Relaxed structures: VO2

A uniaxial stress strained VO2 along [110]. Positive strain is tensile. The atoms and the rest of the lattice relaxed, so that the only stress is the imposed one.

VO2 (P42/mnm), -1% uniaxial strain along [110], spin-polarized, relaxed in r2SCAN (our DFT code):
{"group": "Cmmm", "cell": {"a": 6.357, "b": 6.419, "c": 2.84}, "sites": [["O", "4g", 0.1998, 0.5, 0], ["O", "4j", 0, 0.1998, 0.5], ["V", "2a", 0, 0, 0], ["V", "2c", 0, 0.5, 0.5]]}

VO2 (P42/mnm), -1% uniaxial strain along [110], spin-polarized, relaxed in PBEsol (our DFT code):
{"group": "Cmmm", "cell": {"a": 6.351, "b": 6.412, "c": 2.813}, "sites": [["O", "4g", 0.201, 0.5, 0], ["O", "4j", 0, 0.2011, 0.5], ["V", "2a", 0, 0, 0], ["V", "2c", 0, 0.5, 0.5]]}

VO2 (P42/mnm), -1% uniaxial strain along [110], spin-polarized, relaxed in BEEF-vdW (VASP):
{"group": "Cmmm", "cell": {"a": 6.437, "b": 6.499, "c": 2.871}, "sites": [["O", "4g", 0.1998, 0.5, 0], ["O", "4j", 0, 0.1997, 0.5], ["V", "2a", 0, 0, 0], ["V", "2c", 0, 0.5, 0.5]]}

VO2 (P42/mnm), -1% uniaxial strain along [110], spin-polarized, relaxed in HSE06 (our DFT code):
{"group": "Cmmm", "cell": {"a": 6.336, "b": 6.394, "c": 2.858}, "sites": [["O", "4g", 0.1976, 0.5, 0], ["O", "4j", 0, 0.1977, 0.5], ["V", "2a", 0, 0, 0], ["V", "2c", 0, 0.5, 0.5]]}

VO2 (P42/mnm), +1% uniaxial strain along [110], spin-polarized, relaxed in r2SCAN (our DFT code):
{"group": "Cmmm", "cell": {"a": 6.424, "b": 6.485, "c": 2.821}, "sites": [["O", "4h", 0.1996, 0, 0.5], ["O", "4i", 0, 0.3007, 0], ["V", "2a", 0, 0, 0], ["V", "2c", 0, 0.5, 0.5]]}

VO2 (P42/mnm), +1% uniaxial strain along [110], spin-polarized, relaxed in PBEsol (our DFT code):
{"group": "Cmmm", "cell": {"a": 6.419, "b": 6.479, "c": 2.792}, "sites": [["O", "4h", 0.2011, 0, 0.5], ["O", "4i", 0, 0.299, 0], ["V", "2a", 0, 0, 0], ["V", "2c", 0, 0.5, 0.5]]}

VO2 (P42/mnm), +1% uniaxial strain along [110], spin-polarized, relaxed in BEEF-vdW (VASP):
{"group": "Cmmm", "cell": {"a": 6.505, "b": 6.567, "c": 2.851}, "sites": [["O", "4h", 0.1995, 0, 0.5], ["O", "4i", 0, 0.3008, 0], ["V", "2a", 0, 0, 0], ["V", "2c", 0, 0.5, 0.5]]}

VO2 (P42/mnm), +1% uniaxial strain along [110], spin-polarized, relaxed in HSE06 (our DFT code):
{"group": "Cmmm", "cell": {"a": 6.406, "b": 6.464, "c": 2.839}, "sites": [["O", "4h", 0.1973, 0, 0.5], ["O", "4i", 0, 0.3028, 0], ["V", "2a", 0, 0, 0], ["V", "2c", 0, 0.5, 0.5]]}

VO2 (P42/mnm), +2% uniaxial strain along [110], spin-polarized, relaxed in r2SCAN (our DFT code):
{"group": "Cmmm", "cell": {"a": 6.426, "b": 6.55, "c": 2.814}, "sites": [["O", "4h", 0.1995, 0, 0.5], ["O", "4i", 0, 0.3014, 0], ["V", "2a", 0, 0, 0], ["V", "2c", 0, 0.5, 0.5]]}

VO2 (P42/mnm), +2% uniaxial strain along [110], spin-polarized, relaxed in PBEsol (our DFT code):
{"group": "Cmmm", "cell": {"a": 6.422, "b": 6.543, "c": 2.782}, "sites": [["O", "4h", 0.201, 0, 0.5], ["O", "4i", 0, 0.2993, 0], ["V", "2a", 0, 0, 0], ["V", "2c", 0, 0.5, 0.5]]}

VO2 (P42/mnm), +2% uniaxial strain along [110], spin-polarized, relaxed in BEEF-vdW (VASP):
{"group": "Cmmm", "cell": {"a": 6.508, "b": 6.632, "c": 2.843}, "sites": [["O", "4h", 0.1993, 0, 0.5], ["O", "4i", 0, 0.3014, 0], ["V", "2a", 0, 0, 0], ["V", "2c", 0, 0.5, 0.5]]}

VO2 (P42/mnm), +2% uniaxial strain along [110], spin-polarized, relaxed in HSE06 (our DFT code):
{"group": "Cmmm", "cell": {"a": 6.412, "b": 6.528, "c": 2.83}, "sites": [["O", "4h", 0.1971, 0, 0.5], ["O", "4i", 0, 0.3031, 0], ["V", "2a", 0, 0, 0], ["V", "2c", 0, 0.5, 0.5]]}

VO2 (P42/mnm), +2% uniaxial strain along [110], spin-polarized, relaxed in HSE12s (our DFT code):
{"group": "Cmmm", "cell": {"a": 6.38, "b": 6.495, "c": 2.824}, "sites": [["O", "4h", 0.1969, 0, 0.5], ["O", "4i", 0, 0.3033, 0], ["V", "2a", 0, 0, 0], ["V", "2c", 0, 0.5, 0.5]]}

VO2 (P42/mnm), +2% uniaxial strain along [110], other dimensions held, spin-polarized, relaxed in r2SCAN (our DFT code):
{"group": "Cmmm", "cell": {"a": 6.421, "b": 6.55, "c": 2.83}, "sites": [["O", "4h", 0.199, 0, 0.5], ["O", "4i", 0, 0.3019, 0], ["V", "2a", 0, 0, 0], ["V", "2c", 0, 0.5, 0.5]]}

VO2 (P42/mnm), +2% uniaxial strain along [110], other dimensions held, spin-polarized, relaxed in PBEsol (our DFT code):
{"group": "Cmmm", "cell": {"a": 6.415, "b": 6.543, "c": 2.802}, "sites": [["O", "4h", 0.2005, 0, 0.5], ["O", "4i", 0, 0.2999, 0], ["V", "2a", 0, 0, 0], ["V", "2c", 0, 0.5, 0.5]]}

VO2 (P42/mnm), +2% uniaxial strain along [110], other dimensions held, spin-polarized, relaxed in BEEF-vdW (VASP):
{"group": "Cmmm", "cell": {"a": 6.502, "b": 6.632, "c": 2.861}, "sites": [["O", "4h", 0.1989, 0, 0.5], ["O", "4i", 0, 0.3018, 0], ["V", "2a", 0, 0, 0], ["V", "2c", 0, 0.5, 0.5]]}

VO2 (P42/mnm), +2% uniaxial strain along [110], other dimensions held, spin-polarized, relaxed in HSE06 (our DFT code):
{"group": "Cmmm", "cell": {"a": 6.4, "b": 6.528, "c": 2.848}, "sites": [["O", "4h", 0.1968, 0, 0.5], ["O", "4i", 0, 0.3033, 0], ["V", "2a", 0, 0, 0], ["V", "2c", 0, 0.5, 0.5]]}
